Relaxed structures: W2MoCrN4

In W2MoCrN4, a fraction x of the N atoms was replaced by C. Every composition used one cell of 24 atoms with 12 of these sites, and the atoms and the lattice relaxed.

W2MoCrN4 (P-62m), spin-polarized, relaxed in PBEsol:
{"group": "P-62m", "cell": {"a": 4.831, "c": 11.191}, "sites": [["Cr", "1a", 0, 0, 0], ["Cr", "2d", "1/3", "2/3", 0.5], ["Mo", "1b", 0, 0, 0.5], ["Mo", "2c", "1/3", "2/3", 0], ["N", "6i", 0, 0.3268, 0.1207], ["N", "6i", 0, 0.6591, 0.3834], ["W", "2e", 0, 0, 0.2491], ["W", "4h", "1/3", "2/3", 0.2544]]}

W6Mo3Cr3C2N10 (Cm), relaxed in r2SCAN (doubtful: the cells may be in different spin or electronic states, so their differences needn't come from the stated change):
{"group": "Cm", "cell": {"a": 4.867, "b": 8.431, "c": 11.236, "beta": 90.16}, "sites": [["C", "2a", 0.0067, 0, 0.384], ["C", "2a", 0.3393, 0, 0.8798], ["Cr", "2a", 0.165, 0.5, 0.9991], ["Cr", "4b", 0.1659, 0.1657, 0.4993], ["Mo", "2a", 0.166, 0.5, 0.4998], ["Mo", "4b", 0.1664, 0.1665, 0.9996], ["N", "2a", 0.009, 0, 0.6162], ["N", "2a", 0.3365, 0, 0.1203], ["N", "4b", 0.33, 0.3367, 0.8796], ["N", "4b", 0.331, 0.3381, 0.1201], ["N", "4b", 0.495, 0.1697, 0.6164], ["N", "4b", 0.4964, 0.1706, 0.3839], ["W", "2a", 0.1656, 0.5, 0.751], ["W", "2a", 0.1701, 0.5, 0.2498], ["W", "4b", 0.167, 0.1658, 0.2547], ["W", "4b", 0.1692, 0.1652, 0.7464]]}

W2MoCrC3N (P1), relaxed in r2SCAN (doubtful: the cells may be in different spin or electronic states, so their differences needn't come from the stated change):
24
Lattice="0.0013 4.9436 -0.0034 -4.2818 -2.4729 0.004 -0.0061 -0.008 11.145" pbc="T T T"
Mo -2.852 -0.005 0.002
Mo -0.007 -0.004 0
Cr -1.429 2.471 0.003
C -2.838 1.662 1.354
C -0.021 1.665 1.352
C -1.427 4.083 1.363
W -2.861 -0.003 2.821
W -4.275 2.469 2.82
W -1.428 2.481 2.787
C -2.881 -1.637 4.279
C -4.252 0.839 4.267
N -1.43 0.789 4.269
Cr -2.854 -0.004 5.578
Cr -4.282 2.465 5.577
Mo -1.419 2.463 5.575
C -2.886 -1.641 6.877
N -4.252 0.83 6.888
C -1.43 0.788 6.888
W -4.277 -2.461 8.325
W -2.863 -0.005 8.323
W -1.446 2.449 8.357
C -0.032 1.649 9.778
C -2.832 1.655 9.78
N -1.44 4.091 9.77

W2MoCrC4 (P-62m), relaxed in r2SCAN:
{"group": "P-62m", "cell": {"a": 4.972, "c": 11.153}, "sites": [["C", "6i", 0, 0.3278, 0.1222], ["C", "6i", 0, 0.6598, 0.3828], ["Cr", "1a", 0, 0, 0], ["Cr", "2d", "1/3", "2/3", 0.5], ["Mo", "1b", 0, 0, 0.5], ["Mo", "2c", "1/3", "2/3", 0], ["W", "2e", 0, 0, 0.2497], ["W", "4h", "1/3", "2/3", 0.2537]]}
